Relaxed structures: Ge8SSe6Te

In Ge8SSe6Te, one Ge atom in 24 (site 4 of 8) was replaced by Ag, Sn or Bi. All runs used one cell of 48 atoms, in which the atoms and the lattice relaxed.

Ag substituting for Ge (site 4 of 8) in Ge8SSe6Te (P1), 1 in 24, relaxed in PBEsol:
48
Lattice="-6.6804 5.841 -0.0602 6.7288 5.8997 0.0722 2.2905 -3.9176 -13.4" pbc="T T T"
Se 0.638 -1.939 -12.581
Se 0.672 1.969 -12.564
Se 0.686 5.887 -12.56
Ge -1.421 -0.059 -11.878
Ge 5.278 1.959 -11.799
Ge -1.38 3.869 -11.842
Se 3.733 3.919 -10.975
Se 3.738 -0.01 -10.868
Se -2.968 1.955 -10.916
Ge 1.71 -1.972 -10.19
Ge 1.743 5.87 -10.153
Ge 1.725 1.945 -10.128
Te -0.032 -0.034 -9.163
Te -0.001 3.913 -9.164
Te 6.675 2.006 -9.098
Ag 4.53 3.916 -8.375
Ge -2.138 5.858 -8.35
Ge -2.144 1.916 -8.343
Se -3.683 3.899 -7.462
Se 2.977 1.94 -7.405
Se 3.014 5.91 -7.382
Ge 1.048 -0.006 -6.576
Ge 1.062 3.874 -6.566
Ge 1.073 7.789 -6.568
Se -0.608 1.974 -5.786
Se -0.593 5.865 -5.805
Se 6.07 3.949 -5.711
Ge 4.054 1.951 -4.968
Ge -2.666 3.875 -4.991
Ge 4.06 5.827 -4.962
S 2.569 3.946 -4.091
S -4.115 5.868 -4.144
S 2.582 7.872 -4.094
Ge 0.506 1.932 -3.376
Ge 0.497 5.869 -3.39
Ge 0.512 9.756 -3.419
Se -1.053 3.926 -2.499
Se -1.072 7.837 -2.527
Se 5.637 5.925 -2.431
Ge 3.539 3.901 -1.797
Ge -3.15 5.862 -1.844
Ge 3.533 7.834 -1.797
Se 1.991 5.896 -0.857
Se 1.973 1.988 -0.845
Se 2.001 9.824 -0.833
Ge -0.057 3.919 -0.047
Ge 6.656 5.872 -0.006
Ge 0 7.818 -0.02

Ag substituting for Ge (site 4 of 8) in Ge8SSe6Te (P1), 1 in 24, relaxed in HSE06 (doubtful: it relaxed to a cell whose proportions differ from the given one's by over 8%):
48
Lattice="-7.243 5.847 -0.1484 7.2477 5.8509 0.165 2.3097 -3.9172 -13.3371" pbc="T T T"
Se 0.646 -1.968 -12.515
Se 0.661 1.935 -12.51
Se 0.655 5.828 -12.516
Ge -1.811 -0.036 -11.887
Ge -1.797 3.886 -11.817
Ge 5.425 1.952 -11.731
Se -3.296 1.937 -10.915
Se 3.947 3.888 -10.933
Se 3.948 -0.016 -10.771
Ge 1.649 -1.959 -10.133
Ge 1.652 1.939 -10.118
Ge 1.64 5.847 -10.127
Te -0.057 -0.026 -9.15
Te -0.065 3.89 -9.174
Te 7.177 1.966 -8.997
Ge -2.494 1.921 -8.344
Ag 4.582 3.881 -8.334
Ge -2.5 5.855 -8.328
Se -3.989 3.886 -7.466
Se 3.211 1.835 -7.283
Se 3.219 5.939 -7.276
Ge 0.943 -0.018 -6.556
Ge 0.939 3.889 -6.581
Ge 0.934 7.797 -6.554
Se -0.643 1.957 -5.779
Se -0.658 5.82 -5.802
Se 6.551 3.898 -5.633
Ge -3.011 3.892 -5.008
Ge 4.22 1.932 -4.912
Ge 4.22 5.85 -4.913
S -4.397 5.833 -4.146
S 2.823 3.888 -4.04
S 2.85 7.813 -3.998
Ge 0.387 1.945 -3.362
Ge 0.359 5.85 -3.381
Ge 0.345 9.728 -3.404
Se -1.118 3.894 -2.471
Se -1.155 7.782 -2.506
Se 6.121 5.852 -2.312
Ge -3.545 5.858 -1.869
Ge 3.688 3.884 -1.759
Ge 3.695 7.797 -1.723
Se 2.17 1.953 -0.822
Se 2.169 5.838 -0.849
Se 2.172 9.758 -0.822
Ge -0.11 7.8 -0.063
Ge -0.136 3.904 -0.04
Ge 7.107 5.842 0.098

Sn substituting for Ge (site 4 of 8) in Ge8SSe6Te (P1), 1 in 24, relaxed in PBEsol:
48
Lattice="-6.7292 5.885 -0.0547 6.7873 5.9561 0.0983 2.286 -3.985 -13.4342" pbc="T T T"
Se 0.651 -1.997 -12.605
Se 0.676 1.952 -12.597
Se 0.692 5.885 -12.585
Ge -1.432 -0.049 -11.914
Ge -1.425 3.891 -11.871
Ge 5.339 1.942 -11.835
Se 3.793 3.939 -10.992
Se 3.78 -0.001 -10.881
Se -2.973 1.935 -10.944
Ge 1.728 -2.006 -10.217
Ge 1.764 1.96 -10.22
Ge 1.777 5.861 -10.22
Te 0.038 0.018 -9.217
Te 0.017 3.924 -9.182
Te 6.811 1.943 -9.133
Ge -2.166 1.947 -8.392
Ge -2.143 5.849 -8.376
Sn 4.628 3.933 -8.283
Se -3.733 3.908 -7.473
Se 2.953 1.877 -7.356
Se 2.972 6.015 -7.329
Ge 0.991 -0.039 -6.576
Ge 1.004 3.899 -6.566
Ge 1.034 7.852 -6.547
Se -0.64 1.963 -5.791
Se -0.619 5.899 -5.791
Se 6.12 3.979 -5.665
Ge -2.718 3.883 -5.017
Ge 4.022 1.925 -4.93
Ge 4.042 5.903 -4.915
S 2.584 3.96 -4.072
S -4.156 5.894 -4.136
S 2.612 7.925 -4.052
Ge 0.47 1.949 -3.381
Ge 0.487 5.889 -3.379
Ge 0.511 9.838 -3.335
Se -1.066 3.946 -2.493
Se -1.053 7.887 -2.492
Se 5.702 5.961 -2.395
Ge 3.531 3.941 -1.787
Ge -3.213 5.889 -1.844
Ge 3.557 7.896 -1.763
Se 1.988 1.995 -0.84
Se 2.012 5.936 -0.847
Se 2.033 9.898 -0.825
Ge -0.061 3.938 -0.057
Ge -0.039 7.879 -0.058
Ge 6.706 5.951 0.029

Sn substituting for Ge (site 4 of 8) in Ge8SSe6Te (P1), 1 in 24, relaxed in r2SCAN (doubtful: it relaxed to a cell whose proportions differ from the given one's by over 8%):
48
Lattice="-7.3846 5.8813 -0.1647 7.4369 5.9383 0.2069 2.293 -3.9775 -13.3881" pbc="T T T"
Se 0.622 -1.997 -12.584
Se 0.657 1.944 -12.573
Se 0.67 5.87 -12.561
Ge -1.886 -0.044 -11.934
Ge -1.891 3.888 -11.876
Ge 5.533 1.936 -11.75
Se -3.356 1.93 -10.954
Se 4.076 3.926 -10.89
Se 4.044 -0.01 -10.784
Ge 1.601 -2.002 -10.194
Ge 1.625 1.961 -10.185
Ge 1.637 5.846 -10.177
Te -0.063 0.001 -9.222
Te -0.096 3.914 -9.204
Te 7.355 1.948 -9.031
Ge -2.598 1.947 -8.418
Ge -2.579 5.843 -8.411
Sn 4.906 3.924 -8.197
Se -4.086 3.906 -7.521
Se 3.251 1.865 -7.295
Se 3.262 6.007 -7.27
Ge 0.847 -0.028 -6.585
Ge 0.856 3.899 -6.589
Ge 0.887 7.835 -6.564
Se -0.691 1.956 -5.796
Se -0.672 5.884 -5.792
Se 6.724 3.957 -5.585
Ge -3.126 3.897 -5.065
Ge 4.247 1.925 -4.876
Ge 4.262 5.918 -4.86
S -4.48 5.873 -4.188
S 2.904 3.941 -4.026
S 2.939 7.906 -3.996
Ge 0.364 1.956 -3.373
Ge 0.376 5.892 -3.374
Ge 0.391 9.832 -3.34
Se -1.102 3.936 -2.482
Se -1.093 7.871 -2.481
Se 6.317 5.938 -2.277
Ge -3.654 5.889 -1.884
Ge 3.74 3.931 -1.73
Ge 3.768 7.886 -1.696
Se 2.234 1.983 -0.824
Se 2.261 5.917 -0.828
Se 2.278 9.874 -0.806
Ge -0.15 3.932 -0.059
Ge -0.126 7.868 -0.061
Ge 7.269 5.933 0.137

Sn substituting for Ge (site 4 of 8) in Ge8SSe6Te (P1), 1 in 24, relaxed in HSE06 (doubtful):
48
Lattice="-7.2164 5.9235 -0.1266 7.2163 5.9227 0.1242 2.3647 -3.9461 -13.4284" pbc="T T T"
Se 0.698 -1.97 -12.61
Se 0.713 1.98 -12.613
Se 0.71 5.917 -12.616
Ge -1.718 0.01 -11.945
Ge -1.74 3.953 -11.904
Ge 5.495 1.967 -11.832
Se -3.208 1.977 -10.978
Se 4.013 3.949 -10.988
Se 4.006 0.002 -10.86
Ge 1.691 -1.972 -10.215
Ge 1.7 2 -10.224
Ge 1.699 5.9 -10.233
Te 0.014 0.032 -9.248
Te -0.032 3.95 -9.243
Te 7.228 1.945 -9.128
Ge -2.447 2 -8.417
Ge -2.451 5.905 -8.419
Sn 4.835 3.95 -8.27
Se -3.959 3.951 -7.528
Se 3.187 1.874 -7.352
Se 3.189 6.027 -7.346
Ge 0.917 0.013 -6.611
Ge 0.902 3.949 -6.624
Ge 0.915 7.89 -6.618
Se -0.657 5.917 -5.851
Se -0.654 1.981 -5.839
Se 6.56 3.952 -5.686
Ge -2.999 3.954 -5.058
Ge 4.193 1.951 -4.921
Ge 4.192 5.951 -4.925
S -4.372 5.911 -4.185
S 2.829 3.944 -4.073
S 2.844 7.917 -4.063
Ge 0.391 1.978 -3.385
Ge 0.381 5.923 -3.402
Ge 0.383 9.87 -3.381
Se -1.098 3.949 -2.506
Se -1.108 7.892 -2.522
Se 6.118 5.927 -2.37
Ge -3.545 5.93 -1.876
Ge 3.664 3.939 -1.774
Ge 3.673 7.901 -1.757
Se 2.154 1.972 -0.861
Se 2.161 5.916 -0.882
Se 2.165 9.879 -0.869
Ge -0.147 3.949 -0.057
Ge -0.14 7.895 -0.074
Ge 7.069 5.925 0.067

Sn substituting for Ge (site 4 of 8) in Ge8SSe6Te (P1), 1 in 24, relaxed in r2SCANh (doubtful: it relaxed to a cell whose proportions differ from the given one's by over 8%):
48
Lattice="-7.537 5.8729 -0.1946 7.5388 5.8701 0.1943 2.3352 -3.9136 -13.299" pbc="T T T"
Se 0.647 -1.954 -12.51
Se 0.667 1.963 -12.513
Se 0.665 5.863 -12.515
Ge -1.945 0.013 -11.872
Ge -1.971 3.917 -11.829
Ge 5.59 1.945 -11.691
Se -3.419 1.958 -10.902
Se 4.135 3.913 -10.837
Se 4.115 0.001 -10.716
Ge 1.608 -1.956 -10.126
Ge 1.615 1.985 -10.127
Ge 1.613 5.843 -10.133
Te -0.069 0.025 -9.178
Te -0.121 3.914 -9.177
Te 7.467 1.932 -8.988
Ge -2.669 1.979 -8.373
Ge -2.673 5.854 -8.378
Sn 4.957 3.914 -8.154
Se -4.167 3.916 -7.498
Se 3.299 1.86 -7.257
Se 3.302 5.969 -7.249
Ge 0.825 0.009 -6.55
Ge 0.815 3.914 -6.571
Ge 0.825 7.822 -6.556
Se -0.719 1.96 -5.781
Se -0.722 5.866 -5.792
Se 6.815 3.916 -5.566
Ge -3.214 3.919 -5.055
Ge 4.294 1.931 -4.853
Ge 4.299 5.898 -4.852
S -4.573 5.857 -4.191
S 2.952 3.909 -4.016
S 2.969 7.85 -3.998
Ge 0.356 1.959 -3.369
Ge 0.345 5.871 -3.385
Ge 0.352 9.785 -3.363
Se -1.115 3.915 -2.481
Se -1.121 7.825 -2.493
Se 6.425 5.873 -2.275
Ge -3.755 5.879 -1.893
Ge 3.775 3.903 -1.726
Ge 3.786 7.833 -1.705
Se 2.279 5.864 -0.854
Se 2.269 1.954 -0.834
Se 2.283 9.794 -0.84
Ge -0.172 3.914 -0.066
Ge -0.162 7.826 -0.084
Ge 7.367 5.873 0.132

Bi substituting for Ge (site 4 of 8) in Ge8SSe6Te (P1), 1 in 24, relaxed in PBEsol:
48
Lattice="-6.7103 5.9004 -0.0591 6.8165 6.0298 0.1419 2.2252 -4.0496 -13.3858" pbc="T T T"
Se 0.604 -2.043 -12.561
Se 0.638 1.929 -12.556
Se 0.68 5.9 -12.525
Ge -1.457 -0.073 -11.887
Ge 5.325 1.884 -11.783
Ge -1.447 3.856 -11.832
Se -3.003 1.91 -10.91
Se 3.754 3.955 -10.95
Se 3.74 -0.028 -10.834
Ge 1.693 -2.056 -10.172
Ge 1.735 1.945 -10.199
Ge 1.775 5.843 -10.179
Te 0.005 -0.012 -9.154
Te 6.801 1.954 -9.056
Te 0.007 3.924 -9.134
Ge -2.181 1.942 -8.355
Ge -2.16 5.822 -8.332
Bi 4.593 3.939 -8.217
Se -3.745 3.902 -7.439
Se 2.904 1.837 -7.288
Se 2.974 6.088 -7.26
Ge 0.973 -0.055 -6.507
Ge 0.991 3.91 -6.506
Ge 1.008 7.892 -6.455
Se -0.643 1.963 -5.761
Se -0.618 5.921 -5.738
Se 6.122 4.01 -5.597
Ge -2.732 3.891 -4.975
Ge 4.007 1.949 -4.863
Ge 4.034 5.982 -4.825
S -4.154 5.898 -4.12
S 2.591 4.002 -4.036
S 2.633 7.981 -3.994
Ge 0.465 1.963 -3.359
Ge 0.501 5.914 -3.342
Ge 0.551 9.922 -3.25
Se -1.061 3.959 -2.485
Se -1.025 7.936 -2.477
Se 5.729 6.03 -2.355
Ge 3.545 3.984 -1.764
Ge -3.189 5.925 -1.843
Ge 3.594 7.972 -1.705
Se 2.002 2.024 -0.836
Se 2.042 5.992 -0.816
Se 2.08 9.99 -0.789
Ge -0.035 3.944 -0.062
Ge -0.013 7.921 -0.072
Ge 6.743 6.037 0.065

Bi substituting for Ge (site 4 of 8) in Ge8SSe6Te (P1), 1 in 24, relaxed in r2SCAN (doubtful: it relaxed to a cell whose proportions differ from the given one's by over 8%):
48
Lattice="-7.4242 5.8235 -0.1427 7.5857 6.0005 0.2586 2.2556 -4.0411 -13.3164" pbc="T T T"
Se 0.625 -2.057 -12.492
Se 0.637 1.87 -12.483
Se 0.698 5.819 -12.44
Ge -1.967 -0.167 -11.854
Ge -1.897 3.779 -11.792
Ge 5.556 1.874 -11.649
Se -3.374 1.839 -10.873
Se 4.075 3.876 -10.755
Se 4.065 -0.048 -10.721
Ge 1.635 -2.039 -10.113
Ge 1.672 1.932 -10.124
Ge 1.667 5.783 -10.08
Te -0.026 -0.041 -9.121
Te -0.072 3.874 -9.127
Te 7.472 2.004 -8.935
Ge -2.584 1.885 -8.35
Ge -2.627 5.777 -8.317
Bi 5.056 3.956 -8.048
Se -4.085 3.829 -7.456
Se 3.112 1.772 -7.24
Se 3.397 6.051 -7.144
Ge 1.024 0.021 -6.548
Ge 0.891 3.884 -6.523
Ge 0.88 7.809 -6.436
Se -0.604 1.942 -5.759
Se -0.69 5.857 -5.721
Se 6.795 3.971 -5.562
Ge -3.133 3.841 -4.984
Ge 4.288 1.946 -4.888
Ge 4.366 5.908 -4.729
S -4.473 5.792 -4.141
S 2.966 3.976 -3.974
S 3.067 7.913 -3.879
Ge 0.392 1.925 -3.342
Ge 0.379 5.862 -3.333
Ge 0.427 9.807 -3.291
Se -1.089 3.902 -2.456
Se -1.079 7.856 -2.429
Se 6.46 5.986 -2.219
Ge -3.648 5.826 -1.848
Ge 3.8 3.929 -1.685
Ge 3.875 7.884 -1.594
Se 2.288 1.993 -0.808
Se 2.325 5.931 -0.771
Se 2.392 9.893 -0.728
Ge -0.12 3.91 -0.04
Ge -0.099 7.833 -0.026
Ge 7.42 5.976 0.194

Bi substituting for Ge (site 4 of 8) in Ge8SSe6Te (P1), 1 in 24, relaxed in HSE06 (doubtful):
48
Lattice="-7.2169 5.9264 -0.1316 7.2265 5.9357 0.1412 2.3402 -3.9634 -13.3932" pbc="T T T"
Se 0.678 -1.986 -12.575
Se 0.672 1.966 -12.586
Se 0.672 5.92 -12.578
Ge -1.753 0.021 -11.928
Ge -1.752 3.94 -11.896
Ge 5.482 1.935 -11.802
Se -3.236 1.971 -10.967
Se 3.951 3.946 -10.944
Se 3.985 -0.013 -10.837
Ge 1.695 -1.984 -10.186
Ge 1.683 2.01 -10.222
Ge 1.68 5.882 -10.22
Te -0.005 0.008 -9.211
Te -0.049 3.946 -9.213
Te 7.221 1.96 -9.064
Ge -2.454 2.014 -8.414
Ge -2.455 5.879 -8.421
Bi 4.823 3.956 -8.211
Se -3.962 3.946 -7.521
Se 3.151 1.841 -7.327
Se 3.167 6.063 -7.307
Ge 0.932 0.028 -6.582
Ge 0.908 3.946 -6.595
Ge 0.931 7.882 -6.572
Se -0.647 1.983 -5.821
Se -0.648 5.917 -5.816
Se 6.571 3.958 -5.682
Ge -3 3.949 -5.035
Ge 4.201 1.96 -4.878
Ge 4.202 5.95 -4.864
S -4.372 5.913 -4.18
S 2.831 3.956 -4.046
S 2.858 7.92 -4.028
Ge 0.388 1.975 -3.38
Ge 0.382 5.921 -3.389
Ge 0.39 9.884 -3.332
Se -1.108 3.947 -2.507
Se -1.116 7.904 -2.515
Se 6.118 5.938 -2.356
Ge -3.539 5.934 -1.878
Ge 3.669 3.941 -1.751
Ge 3.696 7.91 -1.727
Se 2.167 9.893 -0.863
Se 2.153 1.975 -0.849
Se 2.173 5.924 -0.846
Ge -0.144 3.939 -0.068
Ge -0.158 7.901 -0.072
Ge 7.076 5.949 0.081
